Cubic Hf4Ag3AuCu16 from first principles

Hf4Ag3AuCu16 was built from HfAuCu4 (F-43m) by replacing 75% of the Au by Ag in an ordered pattern.

We optimised the atoms and lattice with plane-wave r2SCAN in VASP, keeping the symmetry. For comparison we relaxed it with the machine-learned potential MACE-MPA-0.

Computing times, on virtual CPUs of a shared Intel Xeon server
Method | k-points | One run
r2SCAN (VASP) | 5×5×5 | not given
r2SCAN (GPAW) | 5×5×5 | 21 min on 8 CPUs
MACE-MPA-0 | n/a | 1.4 s on 1 CPU
One run is the wall time to compute the 24-atom cell from scratch, at fixed geometry with those k-points, plus any analysis of its bands, orbitals and charges, which differs between methods.

The density of states is a broadened average over interpolated bands, and can be 20% or more from the value at the Fermi level itself.

data_Hf4Ag3AuCu16
_symmetry_space_group_name_H-M 'P-43m'
_symmetry_Int_Tables_number 215
_cell_length_a 6.897
_cell_length_b 6.897
_cell_length_c 6.897
_cell_angle_alpha 90
_cell_angle_beta 90
_cell_angle_gamma 90
loop_
_atom_site_label
_atom_site_fract_x
_atom_site_fract_y
_atom_site_fract_z
Cu1 0.375 0.375 0.375
Cu2 0.1258 0.1258 0.3757
Hf1 0.2479 0.2479 0.7521
Ag1 0 0.5 0.5
Au1 0 0 0

Property | r2SCAN | MACE-MPA-0
Formation energy (eV/atom) | −0.184 | −0.173
Volume per atom (Å³) | 13.67 | 14.09
Bulk modulus (GPa) | n/a | 136
Density of states within 0.4 eV of E_F (states/eV per atom) | 0.42 | n/a

It has no band gap in r2SCAN, and the states at the Fermi level are mainly Cu d, Cu p and Hf d.

At 0 K, MACE-MPA-0 finds no imaginary vibration at the zone centre.